Relaxed structures: NiPt6In

Biaxial strain was applied to NiPt6In in the (100) plane. Positive strain is tensile. The atoms and the rest of the lattice relaxed, so that the only stress is the imposed one.

NiPt6In (P4/mmm), relaxed in r2SCAN (VASP):
{"group": "P4/mmm", "cell": {"a": 3.941, "c": 7.848}, "sites": [["In", "1b", 0, 0, 0.5], ["Ni", "1a", 0, 0, 0], ["Pt", "1c", 0.5, 0.5, 0], ["Pt", "1d", 0.5, 0.5, 0.5], ["Pt", "4i", 0, 0.5, 0.2378]]}

NiPt6In (P4/mmm), -1% biaxial strain in the (100) plane, relaxed in r2SCAN (VASP):
{"group": "Pmmm", "cell": {"a": 3.902, "b": 3.995, "c": 7.77}, "sites": [["In", "1c", 0, 0, 0.5], ["Ni", "1a", 0, 0, 0], ["Pt", "1f", 0.5, 0.5, 0], ["Pt", "1h", 0.5, 0.5, 0.5], ["Pt", "2r", 0, 0.5, 0.2389], ["Pt", "2s", 0.5, 0, 0.2369]]}

NiPt6In (P4/mmm), -1% biaxial strain in the (100) plane, relaxed in PBEsol (VASP):
{"group": "Pmmm", "cell": {"a": 3.875, "b": 3.967, "c": 7.724}, "sites": [["In", "1c", 0, 0, 0.5], ["Ni", "1a", 0, 0, 0], ["Pt", "1f", 0.5, 0.5, 0], ["Pt", "1h", 0.5, 0.5, 0.5], ["Pt", "2r", 0, 0.5, 0.2388], ["Pt", "2s", 0.5, 0, 0.237]]}

NiPt6In (P4/mmm), +1% biaxial strain in the (100) plane, relaxed in r2SCAN (VASP):
{"group": "Pmmm", "cell": {"a": 3.887, "b": 3.98, "c": 7.927}, "sites": [["In", "1c", 0, 0, 0.5], ["Ni", "1a", 0, 0, 0], ["Pt", "1f", 0.5, 0.5, 0], ["Pt", "1h", 0.5, 0.5, 0.5], ["Pt", "2r", 0, 0.5, 0.2387], ["Pt", "2s", 0.5, 0, 0.2364]]}

NiPt6In (P4/mmm), +1% biaxial strain in the (100) plane, relaxed in PBEsol (VASP):
{"group": "Pmmm", "cell": {"a": 3.861, "b": 3.953, "c": 7.88}, "sites": [["In", "1c", 0, 0, 0.5], ["Ni", "1a", 0, 0, 0], ["Pt", "1f", 0.5, 0.5, 0], ["Pt", "1h", 0.5, 0.5, 0.5], ["Pt", "2r", 0, 0.5, 0.2385], ["Pt", "2s", 0.5, 0, 0.2366]]}

NiPt6In (P4/mmm), +2% biaxial strain in the (100) plane, relaxed in r2SCAN (VASP):
{"group": "Pmmm", "cell": {"a": 3.832, "b": 4.02, "c": 8.005}, "sites": [["In", "1c", 0, 0, 0.5], ["Ni", "1a", 0, 0, 0], ["Pt", "1f", 0.5, 0.5, 0], ["Pt", "1h", 0.5, 0.5, 0.5], ["Pt", "2r", 0, 0.5, 0.2398], ["Pt", "2s", 0.5, 0, 0.2347]]}

NiPt6In (P4/mmm), +2% biaxial strain in the (100) plane, relaxed in PBEsol (VASP):
{"group": "Pmmm", "cell": {"a": 3.808, "b": 3.992, "c": 7.958}, "sites": [["In", "1c", 0, 0, 0.5], ["Ni", "1a", 0, 0, 0], ["Pt", "1f", 0.5, 0.5, 0], ["Pt", "1h", 0.5, 0.5, 0.5], ["Pt", "2r", 0, 0.5, 0.2394], ["Pt", "2s", 0.5, 0, 0.2351]]}

NiPt6In (P4/mmm), +2% biaxial strain in the (100) plane, other dimensions held, relaxed in r2SCAN (VASP):
{"group": "Pmmm", "cell": {"a": 3.941, "b": 4.02, "c": 8.005}, "sites": [["In", "1c", 0, 0, 0.5], ["Ni", "1a", 0, 0, 0], ["Pt", "1f", 0.5, 0.5, 0], ["Pt", "1h", 0.5, 0.5, 0.5], ["Pt", "2r", 0, 0.5, 0.2381], ["Pt", "2s", 0.5, 0, 0.236]]}

NiPt6In (P4/mmm), +2% biaxial strain in the (100) plane, other dimensions held, relaxed in PBEsol (VASP):
{"group": "Pmmm", "cell": {"a": 3.914, "b": 3.992, "c": 7.958}, "sites": [["In", "1c", 0, 0, 0.5], ["Ni", "1a", 0, 0, 0], ["Pt", "1f", 0.5, 0.5, 0], ["Pt", "1h", 0.5, 0.5, 0.5], ["Pt", "2r", 0, 0.5, 0.2379], ["Pt", "2s", 0.5, 0, 0.2361]]}
